Relaxed structures: HoMn2Si2

The amount of Ge in HoMn2Si2 was varied, by putting it in place of one Si atom in cells of 25 and 10 atoms. In each cell the atoms and the lattice relaxed.

HoMn2Si2 (I4/mmm), spin-polarized, relaxed in LDA+U (VASP):
{"group": "I4/mmm", "cell": {"a": 3.809, "c": 10.067}, "sites": [["Ho", "2a", 0, 0, 0], ["Mn", "4d", 0, 0.5, 0.25], ["Si", "4e", 0, 0, 0.3795]]}

HoMn2Si2 (I4/mmm), spin-polarized, relaxed in TM (VASP):
{"group": "I4/mmm", "cell": {"a": 3.837, "c": 10.226}, "sites": [["Ho", "2a", 0, 0, 0], ["Mn", "4d", 0, 0.5, 0.25], ["Si", "4e", 0, 0, 0.382]]}

HoMn2Si2 (I4/mmm), spin-polarized, relaxed in HSE12 (our DFT code) (doubtful):
{"group": "I4/mmm", "cell": {"a": 4.05, "c": 10.904}, "sites": [["Ho", "2a", 0, 0, 0], ["Mn", "4d", 0, 0.5, 0.25], ["Si", "4e", 0, 0, 0.3925]]}

HoMn2Si2 (I4/mmm), spin-polarized, relaxed in HSE06 (our DFT code) (doubtful):
{"group": "I4/mmm", "cell": {"a": 4.041, "c": 10.863}, "sites": [["Ho", "2a", 0, 0, 0], ["Mn", "4d", 0, 0.5, 0.25], ["Si", "4e", 0, 0, 0.3918]]}

Ge substituting for Si in HoMn2Si2 (I4/mmm), 25% Ge, spin-polarized, relaxed in PBEsol (our DFT code):
10
Lattice="-3.8608 3.8608 0 -3.8605 -3.8605 0 1.9302 1.9302 5.1206" pbc="T T T"
Ho -3.861 0 0.018
Ho 0 0 0.011
Si -1.93 1.93 1.207
Si -1.93 -1.93 1.273
Mn -3.874 -1.91 2.542
Mn -5.771 -0.013 2.542
Mn -1.951 0.014 2.542
Mn -3.847 1.91 2.542
Si -3.861 0 3.89
Ge 0 0 3.918

Ge substituting for Si in HoMn2Si2 (I4/mmm), 25% Ge, spin-polarized, relaxed in LDA+U (VASP):
10
Lattice="-3.8201 3.8201 0 -3.8193 -3.8193 0 1.9097 1.9097 5.0837" pbc="T T T"
Ho -3.82 0 0.023
Ho 0 0 0.012
Si -1.91 1.91 1.197
Si -1.91 -1.91 1.277
Mn -3.837 -1.891 2.521
Mn -5.711 -0.017 2.521
Mn -1.928 0.018 2.521
Mn -3.802 1.892 2.521
Si -3.82 0 3.854
Ge 0 0 3.887
